Computed properties of Ti2SnSiO8 (Pmmm)

Ti2SnSiO8 was derived from Hf2SnSiO8 (Pmmm; itself made from SnO2 by substitution) by replacing Hf by Ge, then replacing Ge by Ti.

VASP relaxed the cell in PBEsol, with PBE PAW potentials (O, Si, Ti_sv, Sn_d), a 520 eV cutoff, Gaussian smearing of 0.02 eV. That geometry also served for the hybrid HSE06 (VASP). A copy was also relaxed with the machine-learned potential SevenNet-0.

Computing times, on virtual CPUs of a shared server
Method | k-points | One run
PBEsol (VASP) | 9×4×4 | 2.4 min on 1 CPU
r2SCAN+rVV10 (VASP) | 9×4×4 | 7.9 min on 2 CPUs
HSE06 (VASP) | 5×2×2 | 6.9 min on 4 CPUs
SevenNet-0 | n/a | under 1 s on 1 CPU
One run is the wall time to compute the 12-atom cell from scratch, at fixed geometry with those k-points, plus any analysis of its bands, orbitals and charges, which differs between methods.

A machine-learned potential finds that this structure, once disturbed, distorts and gains at least 7 meV per atom.

{"space_group": "Pmmm (No. 47)", "abc_angstrom": [2.935, 6.453, 6.51], "angles": [90, 90, 90], "sites": [["O", "2t", 0.5, 0.5, 0.2926], ["O", "2m", 0, 0.2919, 0], ["O", "2s", 0.5, 0, 0.1808], ["O", "2n", 0, 0.1876, 0.5], ["Si", "1a", 0, 0, 0], ["Sn", "1g", 0, 0.5, 0.5], ["Ti", "1f", 0.5, 0.5, 0], ["Ti", "1d", 0.5, 0, 0.5]]}

Property | Method and value
Band gap (eV) | PBEsol gives 1.29, HSE06 gives 2.90
Formation energy (eV/atom) | PBEsol gives −2.601, SevenNet-0 gives −2.501
Volume per atom (Å³) | PBEsol gives 10.28, SevenNet-0 gives 10.62
Bulk modulus (GPa) | PBEsol gives 227, SevenNet-0 gives 216
Harmonic-mean electron mass (m_e) | PBEsol gives 0.775
Harmonic-mean hole mass (m_e) | PBEsol gives 1.86

In PBEsol the gap is direct; the valence edge is mainly O p; the conduction edge is mainly Ti d.

At 0 K, PBEsol finds it unstable, with imaginary vibration at the zone centre (down to 210i cm⁻¹).